Relaxed structures: LiI

In LiI, one I atom in 18 was replaced by Cl, Br or Te. All runs used one cell of 36 atoms, in which the atoms and the lattice relaxed.

LiI (P63mc), relaxed in PBE (GPAW):
{"group": "P6_3mc", "cell": {"a": 4.575, "c": 7.414}, "sites": [["I", "2b", "1/3", "2/3", 0.3762], ["Li", "2b", "1/3", "2/3", 0.9988]]}

Cl substituting for I in LiI (P63mc), 1 in 18, relaxed in PBE (GPAW):
{"group": "R3m", "cell": {"a": 13.615, "c": 22.057}, "sites": [["Cl", "3a", 0, 0, 0.6529], ["I", "3a", 0, 0, 0.3188], ["I", "3a", 0, 0, 0.9848], ["I", "9b", 0.1091, 0.2181, 0.8161], ["I", "9b", 0.1095, 0.2191, 0.4896], ["I", "9b", 0.111, 0.5555, 0.8187], ["I", "18c", 0.0006, 0.3299, 0.6521], ["Li", "3a", 0, 0, 0.1106], ["Li", "3a", 0, 0, 0.4444], ["Li", "3a", 0, 0, 0.7641], ["Li", "9b", 0.0991, 0.1983, 0.6175], ["Li", "9b", 0.1103, 0.5552, 0.9448], ["Li", "9b", 0.111, 0.5555, 0.6099], ["Li", "18c", 0.0011, 0.3322, 0.4453]]}

Br substituting for I in LiI (P63mc), 1 in 18, relaxed in PBE (GPAW):
{"group": "R3m", "cell": {"a": 13.662, "c": 22.134}, "sites": [["Br", "3a", 0, 0, 0.9859], ["I", "3a", 0, 0, 0.3185], ["I", "3a", 0, 0, 0.6523], ["I", "9b", 0.1099, 0.2198, 0.1506], ["I", "9b", 0.1102, 0.2204, 0.8213], ["I", "9b", 0.111, 0.5555, 0.1522], ["I", "18c", 0.0003, 0.3314, 0.9856], ["Li", "3a", 0, 0, 0.1032], ["Li", "3a", 0, 0, 0.4443], ["Li", "3a", 0, 0, 0.7779], ["Li", "9b", 0.1042, 0.2084, 0.9483], ["Li", "9b", 0.1107, 0.5553, 0.2782], ["Li", "9b", 0.1111, 0.2222, 0.2772], ["Li", "18c", 0.0006, 0.3326, 0.7785]]}

Te substituting for I in LiI (P63mc), 1 in 18, spin-polarized, relaxed in PBE (GPAW):
{"group": "R3m", "cell": {"a": 13.806, "c": 22.035}, "sites": [["I", "3a", 0, 0, 0.3163], ["I", "3a", 0, 0, 0.6528], ["I", "9b", 0.1101, 0.5551, 0.816], ["I", "9b", 0.1105, 0.221, 0.4854], ["I", "9b", 0.1109, 0.2217, 0.8203], ["I", "18c", 0.0034, 0.334, 0.3187], ["Li", "3a", 0, 0, 0.121], ["Li", "3a", 0, 0, 0.4438], ["Li", "3a", 0, 0, 0.7796], ["Li", "9b", 0.1078, 0.5539, 0.6157], ["Li", "9b", 0.1106, 0.5553, 0.944], ["Li", "9b", 0.1109, 0.2218, 0.6123], ["Li", "18c", 0.0033, 0.3352, 0.445], ["Te", "3a", 0, 0, 0.9724]]}
